Tetragonal Zn8SeTe7 from first principles

Zn8SeTe7 was derived from Hg8SeTe7 (P-42m; itself made from HgTe by substitution) by replacing Hg by Zn.

How was it computed?
We optimised the atoms and lattice with plane-wave PBEsol in our DFT code, keeping the symmetry. We then ran G0W0@r2SCAN (VASP) on the result. For comparison we relaxed it with the machine-learned potential PET-MAD-S 1.6.

Computing times, on virtual CPUs of a shared AMD EPYC server
Method | k-points | One run
PBEsol (our DFT code) | 5×5×2 | 68 s on 1 CPU
r2SCAN (our DFT code) | 5×5×2 | 85 s on 2 CPUs
HSE06 (VASP) | 3×3×1 | not given
HISS (our DFT code) | 3×3×1 | 47 s on 2 CPUs
G0W0@r2SCAN (VASP) | 2×2×1 | not given
evGW0@r2SCAN (VASP) | 2×2×1 | not given
PET-MAD-S 1.6 | n/a | under 1 s on 1 CPU
One run is the wall time to compute the 16-atom cell from scratch, at fixed geometry with those k-points, plus any analysis of its bands, orbitals and charges, which differs between methods.

The G0W0@r2SCAN gap is rough, as its basis and k-mesh aren't fully converged. Spin-orbit coupling is left out of the properties listed below, though the crystal holds Te.

Where are the atoms?
data_Zn8SeTe7
_symmetry_space_group_name_H-M 'P-42m'
_symmetry_Int_Tables_number 111
_cell_length_a 6.014
_cell_length_b 6.014
_cell_length_c 12.015
_cell_angle_alpha 90
_cell_angle_beta 90
_cell_angle_gamma 90
loop_
_atom_site_label
_atom_site_fract_x
_atom_site_fract_y
_atom_site_fract_z
Se1 0 0 0
Te1 0 0.5 0.2454
Te2 0.5 0.5 0.5
Te3 0.5 0.5 0
Te4 0 0 0.5
Zn1 0.2394 0.7606 0.1181
Zn2 0.2514 0.2514 0.3726

What does the calculation predict?
Band gap (eV): PBEsol gives 1.15, G0W0@r2SCAN gives 2.40
Formation energy (eV/atom): PBEsol gives −0.427, PET-MAD-S 1.6 gives −0.622
Volume per atom (Å³): PBEsol gives 27.17, PET-MAD-S 1.6 gives 27.75
Bulk modulus (GPa): PBEsol gives 52, PET-MAD-S 1.6 gives 48

In PBEsol the gap is direct; the valence edge is mainly Te p; the conduction edge is mainly Zn s and Te s. The self-consistent evGW0@r2SCAN in the program VASP gives a band gap of 2.55 eV.

What is known of its stability?
At 0 K, PBEsol finds no imaginary vibration at the zone centre.